Relaxed structures: MgTa2O6

In MgTa2O6, one Mg atom in 4 was replaced by Sb or Bi. All runs used one cell of 36 atoms, in which the atoms and the lattice relaxed.

MgTa2O6 (P42/mnm), relaxed in r2SCAN+D3(BJ):
{"group": "P4_2/mnm", "cell": {"a": 4.711, "c": 9.174}, "sites": [["Mg", "2a", 0, 0, 0], ["O", "4f", 0.19, 0.8101, 0.5], ["O", "8j", 0.2021, 0.7979, 0.1752], ["Ta", "4e", 0, 0, 0.3322]]}

Sb substituting for Mg in MgTa2O6 (P42/mnm), 1 in 4, relaxed in r2SCAN:
{"group": "Immm", "cell": {"a": 6.736, "b": 6.752, "c": 18.655}, "sites": [["Mg", "2c", 0, 0, 0.5], ["Mg", "4j", 0, 0.5, 0.2509], ["O", "4g", 0, 0.3206, 0], ["O", "4h", 0, 0.3147, 0.5], ["O", "8l", 0, 0.2975, 0.1621], ["O", "8l", 0, 0.2976, 0.3387], ["O", "8m", 0.1891, 0, 0.2533], ["O", "8m", 0.2019, 0, 0.413], ["O", "8m", 0.2038, 0, 0.095], ["Sb", "2a", 0, 0, 0], ["Ta", "4i", 0, 0, 0.1731], ["Ta", "4i", 0, 0, 0.3376], ["Ta", "4j", 0, 0.5, 0.0874], ["Ta", "4j", 0, 0.5, 0.4148]]}

Sb substituting for Mg in MgTa2O6 (P42/mnm), 1 in 4, relaxed in PBEsol:
{"group": "Immm", "cell": {"a": 6.738, "b": 6.754, "c": 18.613}, "sites": [["Mg", "2c", 0, 0, 0.5], ["Mg", "4j", 0, 0.5, 0.251], ["O", "4g", 0, 0.3207, 0], ["O", "4h", 0, 0.3145, 0.5], ["O", "8l", 0, 0.2971, 0.162], ["O", "8l", 0, 0.2973, 0.3389], ["O", "8m", 0.1893, 0, 0.2533], ["O", "8m", 0.2023, 0, 0.4128], ["O", "8m", 0.2039, 0, 0.095], ["Sb", "2a", 0, 0, 0], ["Ta", "4i", 0, 0, 0.173], ["Ta", "4i", 0, 0, 0.3375], ["Ta", "4j", 0, 0.5, 0.0874], ["Ta", "4j", 0, 0.5, 0.4149]]}

Sb substituting for Mg in MgTa2O6 (P42/mnm), 1 in 4, relaxed in r2SCAN+D3(BJ):
{"group": "Immm", "cell": {"a": 6.716, "b": 6.733, "c": 18.621}, "sites": [["Mg", "2c", 0, 0, 0.5], ["Mg", "4j", 0, 0.5, 0.2509], ["O", "4g", 0, 0.3203, 0], ["O", "4h", 0, 0.3142, 0.5], ["O", "8l", 0, 0.2976, 0.1623], ["O", "8l", 0, 0.2978, 0.3384], ["O", "8m", 0.1897, 0, 0.2534], ["O", "8m", 0.2017, 0, 0.4133], ["O", "8m", 0.2036, 0, 0.0949], ["Sb", "2a", 0, 0, 0], ["Ta", "4i", 0, 0, 0.1733], ["Ta", "4i", 0, 0, 0.3376], ["Ta", "4j", 0, 0.5, 0.0874], ["Ta", "4j", 0, 0.5, 0.4148]]}

Bi substituting for Mg in MgTa2O6 (P42/mnm), 1 in 4, relaxed in r2SCAN:
{"group": "Immm", "cell": {"a": 6.758, "b": 6.786, "c": 18.697}, "sites": [["Bi", "2a", 0, 0, 0], ["Mg", "2c", 0, 0, 0.5], ["Mg", "4j", 0, 0.5, 0.251], ["O", "4g", 0, 0.3261, 0], ["O", "4h", 0, 0.3162, 0.5], ["O", "8l", 0, 0.2965, 0.3386], ["O", "8l", 0, 0.2969, 0.1619], ["O", "8m", 0.1888, 0, 0.2538], ["O", "8m", 0.2019, 0, 0.413], ["O", "8m", 0.2075, 0, 0.0981], ["Ta", "4i", 0, 0, 0.1742], ["Ta", "4i", 0, 0, 0.3382], ["Ta", "4j", 0, 0.5, 0.0878], ["Ta", "4j", 0, 0.5, 0.4142]]}

Bi substituting for Mg in MgTa2O6 (P42/mnm), 1 in 4, relaxed in PBEsol:
{"group": "Immm", "cell": {"a": 6.761, "b": 6.786, "c": 18.655}, "sites": [["Bi", "2a", 0, 0, 0], ["Mg", "2c", 0, 0, 0.5], ["Mg", "4j", 0, 0.5, 0.2511], ["O", "4g", 0, 0.326, 0], ["O", "4h", 0, 0.316, 0.5], ["O", "8l", 0, 0.2962, 0.3389], ["O", "8l", 0, 0.2964, 0.1617], ["O", "8m", 0.189, 0, 0.2539], ["O", "8m", 0.2024, 0, 0.4128], ["O", "8m", 0.2077, 0, 0.0982], ["Ta", "4i", 0, 0, 0.1741], ["Ta", "4i", 0, 0, 0.3381], ["Ta", "4j", 0, 0.5, 0.0878], ["Ta", "4j", 0, 0.5, 0.4144]]}

Bi substituting for Mg in MgTa2O6 (P42/mnm), 1 in 4, relaxed in r2SCAN+D3(BJ):
{"group": "Immm", "cell": {"a": 6.738, "b": 6.767, "c": 18.663}, "sites": [["Bi", "2a", 0, 0, 0], ["Mg", "2c", 0, 0, 0.5], ["Mg", "4j", 0, 0.5, 0.251], ["O", "4g", 0, 0.3258, 0], ["O", "4h", 0, 0.3157, 0.5], ["O", "8l", 0, 0.2967, 0.3383], ["O", "8l", 0, 0.297, 0.1621], ["O", "8m", 0.1894, 0, 0.254], ["O", "8m", 0.2017, 0, 0.4133], ["O", "8m", 0.2074, 0, 0.098], ["Ta", "4i", 0, 0, 0.1744], ["Ta", "4i", 0, 0, 0.3382], ["Ta", "4j", 0, 0.5, 0.0878], ["Ta", "4j", 0, 0.5, 0.4142]]}
